Relaxed structures: HgZnSSe

In HgZnSSe, every Hg atom was replaced by Cd or Pb. Each began in the structure of HgZnSSe, and the atoms and the lattice relaxed within its symmetry.

HgZnSSe (P63mc), relaxed in HSE06 (VASP):
{"group": "P6_3mc", "cell": {"a": 4.108, "c": 13.417}, "sites": [["Hg", "2b", "1/3", "2/3", 0.248], ["S", "2a", 0, 0, 0.1778], ["Se", "2b", "1/3", "2/3", 0.4455], ["Zn", "2a", 0, 0, 0.0037]]}

HgZnSSe (P63mc), relaxed in PBEsol (VASP):
{"group": "P6_3mc", "cell": {"a": 4.07, "c": 13.313}, "sites": [["Hg", "2b", "1/3", "2/3", 0.2483], ["S", "2a", 0, 0, 0.1769], ["Se", "2b", "1/3", "2/3", 0.4461], ["Zn", "2a", 0, 0, 0.0037]]}

HgZnSSe (P63mc), relaxed in r2SCAN (VASP):
{"group": "P6_3mc", "cell": {"a": 4.093, "c": 13.424}, "sites": [["Hg", "2b", "1/3", "2/3", 0.249], ["S", "2a", 0, 0, 0.1761], ["Se", "2b", "1/3", "2/3", 0.4462], ["Zn", "2a", 0, 0, 0.0037]]}

HgZnSSe (P63mc), relaxed in BEEF-vdW (VASP):
{"group": "P6_3mc", "cell": {"a": 4.176, "c": 13.695}, "sites": [["Hg", "2b", "1/3", "2/3", 0.2489], ["S", "2a", 0, 0, 0.1757], ["Se", "2b", "1/3", "2/3", 0.4464], ["Zn", "2a", 0, 0, 0.004]]}

CdZnSSe (P63mc), relaxed in BEEF-vdW (VASP):
{"group": "P6_3mc", "cell": {"a": 4.148, "c": 13.59}, "sites": [["Cd", "2b", "1/3", "2/3", 0.2468], ["S", "2a", 0, 0, 0.1784], ["Se", "2b", "1/3", "2/3", 0.4451], ["Zn", "2a", 0, 0, 0.0047]]}

PbZnSSe (P63mc), unstable to distortion according to a learned potential, relaxed in HSE06 (VASP):
{"group": "P6_3mc", "cell": {"a": 4.094, "c": 15.829}, "sites": [["Pb", "2b", "1/3", "2/3", 0.2482], ["S", "2a", 0, 0, 0.1608], ["Se", "2b", "1/3", "2/3", 0.4605], ["Zn", "2a", 0, 0, 0.0055]]}

PbZnSSe (P63mc), unstable to distortion according to a learned potential, relaxed in PBEsol (VASP):
{"group": "P6_3mc", "cell": {"a": 4.048, "c": 15.593}, "sites": [["Pb", "2b", "1/3", "2/3", 0.2498], ["S", "2a", 0, 0, 0.1595], ["Se", "2b", "1/3", "2/3", 0.4596], ["Zn", "2a", 0, 0, 0.0061]]}

PbZnSSe (P63mc), unstable to distortion according to a learned potential, relaxed in r2SCAN (VASP):
{"group": "P6_3mc", "cell": {"a": 4.063, "c": 15.846}, "sites": [["Pb", "2b", "1/3", "2/3", 0.2488], ["S", "2a", 0, 0, 0.1593], ["Se", "2b", "1/3", "2/3", 0.461], ["Zn", "2a", 0, 0, 0.0059]]}

PbZnSSe (P63mc), unstable to distortion according to a learned potential, relaxed in BEEF-vdW (VASP):
{"group": "P6_3mc", "cell": {"a": 4.165, "c": 15.93}, "sites": [["Pb", "2b", "1/3", "2/3", 0.2485], ["S", "2a", 0, 0, 0.1609], ["Se", "2b", "1/3", "2/3", 0.4597], ["Zn", "2a", 0, 0, 0.0059]]}

PbZnSSe (P63mc), held on the lattice of HgZnSSe, relaxed in HSE06 (VASP):
{"group": "P6_3mc", "cell": {"a": 4.108, "c": 13.417}, "sites": [["Pb", "2b", "1/3", "2/3", 0.2509], ["S", "2a", 0, 0, 0.1634], ["Se", "2b", "1/3", "2/3", 0.466], ["Zn", "2a", 0, 0, 0.4947]]}

PbZnSSe (P63mc), held on the lattice of HgZnSSe, relaxed in PBEsol (VASP):
{"group": "P6_3mc", "cell": {"a": 4.07, "c": 13.313}, "sites": [["Pb", "2b", "1/3", "2/3", 0.2524], ["S", "2a", 0, 0, 0.1618], ["Se", "2b", "1/3", "2/3", 0.4678], ["Zn", "2a", 0, 0, 0.493]]}

PbZnSSe (P63mc), held on the lattice of HgZnSSe, relaxed in r2SCAN (VASP):
{"group": "P6_3mc", "cell": {"a": 4.093, "c": 13.423}, "sites": [["Pb", "2b", "1/3", "2/3", 0.2517], ["S", "2a", 0, 0, 0.1621], ["Se", "2b", "1/3", "2/3", 0.4669], ["Zn", "2a", 0, 0, 0.4943]]}

PbZnSSe (P63mc), held on the lattice of HgZnSSe, relaxed in BEEF-vdW (VASP):
{"group": "P6_3mc", "cell": {"a": 4.176, "c": 13.693}, "sites": [["Pb", "2b", "1/3", "2/3", 0.2507], ["S", "2a", 0, 0, 0.1633], ["Se", "2b", "1/3", "2/3", 0.4646], ["Zn", "2a", 0, 0, 0.4964]]}
